Computed properties of NiAg7Al8 (Pm-3m)

NiAg7Al8 was derived from NiAl (Pm-3m) by replacing 87.5% of the Ni by Ag in an ordered pattern.

r2SCAN: meta-GGA DFT (our DFT code), gave the structure
HSE06: hybrid DFT (our DFT code), relaxed for itself
PBEsol: plane-wave DFT (our DFT code), relaxed for itself

Computing times, on virtual CPUs of a shared Intel Xeon server
Method | k-points | One run
r2SCAN (our DFT code) | 5×5×5 | 53 s on 1 CPU
r2SCAN (VASP) | 5×5×5 | not given
PBEsol (our DFT code) | 5×5×5 | 36 s on 1 CPU
r2SCAN+rVV10 (our DFT code) | 5×5×5 | 40 s on 1 CPU
HSE06 (our DFT code) | 5×5×5 | 64 s on 8 CPUs
HSE03 (our DFT code) | 5×5×5 | 58 s on 8 CPUs
One run is the wall time to compute the 16-atom cell from scratch, at fixed geometry with those k-points, plus any analysis of its bands, orbitals and charges, which differs between methods.

A machine-learned potential finds that this structure, once disturbed, distorts and gains at least 34 meV per atom. The properties listed below are for a state with no moment on Ni. HSE06 tends to make a metal's bands too wide and its moments too large, so a GGA is often nearer to measurement. The density of states is a broadened average over interpolated bands, and can be 20% or more from the value at the Fermi level itself.

The crystal is cubic (Pm-3m). Its primitive cell in extended XYZ format, in Å:
16
Lattice="6.301 0 0 0 6.301 0 0 0 6.301" pbc="T T T"
Al 1.646 1.646 1.646
Al 1.646 1.646 4.655
Al 1.646 4.655 1.646
Al 1.646 4.655 4.655
Al 4.655 1.646 1.646
Al 4.655 1.646 4.655
Al 4.655 4.655 1.646
Al 4.655 4.655 4.655
Ag 0 0 0
Ag 0 0 3.151
Ag 0 3.151 0
Ag 0 3.151 3.151
Ag 3.151 0 0
Ag 3.151 0 3.151
Ag 3.151 3.151 0
Ni 3.151 3.151 3.151

Property | Method and value
Formation energy (eV/atom) | r2SCAN gives 0.001, HSE06 gives −0.019, PBEsol gives −0.068
Volume per atom (Å³) | r2SCAN gives 15.64, HSE06 gives 15.96, PBEsol gives 15.52
Density of states within 0.4 eV of E_F (states/eV per atom) | r2SCAN gives 0.35, HSE06 gives 0.35, PBEsol gives 0.39

It has no band gap in r2SCAN. It has none in HSE06 or HSE03 either. The force field EAM disagrees on the volume per atom, giving 17.46 Å³.

At 0 K, PBEsol finds it unstable against strain.